Relaxed structures: Ti6RhPd

In Ti6RhPd, every Rh atom was replaced by Co or Ru. Each began in the structure of Ti6RhPd, and the atoms and the lattice relaxed within its symmetry.

Ti6RhPd (Pm-3), relaxed in PBEsol (our DFT code):
{"group": "Pm-3", "cell": {"a": 4.976}, "sites": [["Pd", "1b", 0.5, 0.5, 0.5], ["Rh", "1a", 0, 0, 0], ["Ti", "6f", 0, 0.5, 0.2489]]}

Ti6RhPd (Pm-3), relaxed in LDA (VASP):
{"group": "Pm-3", "cell": {"a": 4.926}, "sites": [["Pd", "1b", 0.5, 0.5, 0.5], ["Rh", "1a", 0, 0, 0], ["Ti", "6f", 0, 0.5, 0.2491]]}

Ti6RhPd (Pm-3), relaxed in MS-PBEl (VASP):
{"group": "Pm-3", "cell": {"a": 5.03}, "sites": [["Pd", "1b", 0.5, 0.5, 0.5], ["Rh", "1a", 0, 0, 0], ["Ti", "6f", 0, 0.5, 0.2492]]}

Ti6RhPd (Pm-3), relaxed in HSE12s (our DFT code):
{"group": "Pm-3", "cell": {"a": 5.007}, "sites": [["Pd", "1b", 0.5, 0.5, 0.5], ["Rh", "1a", 0, 0, 0], ["Ti", "6f", 0, 0.5, 0.2485]]}

Ti6CoPd (Pm-3), relaxed in LDA (VASP):
{"group": "Pm-3", "cell": {"a": 4.872}, "sites": [["Co", "1a", 0, 0, 0], ["Pd", "1b", 0.5, 0.5, 0.5], ["Ti", "6f", 0, 0.5, 0.2419]]}

Ti6CoPd (Pm-3), relaxed in r2SCAN (our DFT code):
{"group": "Pm-3", "cell": {"a": 4.968}, "sites": [["Co", "1a", 0, 0, 0], ["Pd", "1b", 0.5, 0.5, 0.5], ["Ti", "6f", 0, 0.5, 0.2413]]}

Ti6CoPd (Pm-3), relaxed in MS-PBEl (VASP):
{"group": "Pm-3", "cell": {"a": 4.98}, "sites": [["Co", "1a", 0, 0, 0], ["Pd", "1b", 0.5, 0.5, 0.5], ["Ti", "6f", 0, 0.5, 0.2441]]}

Ti6CoPd (Pm-3), relaxed in HSE12s (our DFT code):
{"group": "Pm-3", "cell": {"a": 4.951}, "sites": [["Co", "1a", 0, 0, 0], ["Pd", "1b", 0.5, 0.5, 0.5], ["Ti", "6f", 0, 0.5, 0.2394]]}

Ti6CoPd (Pm-3), relaxed in HSE06 (our DFT code):
{"group": "Pm-3", "cell": {"a": 4.955}, "sites": [["Co", "1a", 0, 0, 0], ["Pd", "1b", 0.5, 0.5, 0.5], ["Ti", "6f", 0, 0.5, 0.2391]]}

Ti6RuPd (Pm-3), relaxed in LDA (VASP):
{"group": "Pm-3", "cell": {"a": 4.924}, "sites": [["Pd", "1b", 0.5, 0.5, 0.5], ["Ru", "1a", 0, 0, 0], ["Ti", "6f", 0, 0.5, 0.25]]}

Ti6RuPd (Pm-3), relaxed in r2SCAN (our DFT code):
{"group": "Pm-3", "cell": {"a": 5.018}, "sites": [["Pd", "1b", 0.5, 0.5, 0.5], ["Ru", "1a", 0, 0, 0], ["Ti", "6f", 0, 0.5, 0.2501]]}

Ti6RuPd (Pm-3), relaxed in MS-PBEl (VASP):
{"group": "Pm-3", "cell": {"a": 5.027}, "sites": [["Pd", "1b", 0.5, 0.5, 0.5], ["Ru", "1a", 0, 0, 0], ["Ti", "6f", 0, 0.5, 0.25]]}

Ti6RuPd (Pm-3), relaxed in HSE12s (our DFT code):
{"group": "Pm-3", "cell": {"a": 5.002}, "sites": [["Pd", "1b", 0.5, 0.5, 0.5], ["Ru", "1a", 0, 0, 0], ["Ti", "6f", 0, 0.5, 0.251]]}

Ti6RuPd (Pm-3), relaxed in HSE06 (our DFT code):
{"group": "Pm-3", "cell": {"a": 5.005}, "sites": [["Pd", "1b", 0.5, 0.5, 0.5], ["Ru", "1a", 0, 0, 0], ["Ti", "6f", 0, 0.5, 0.2516]]}
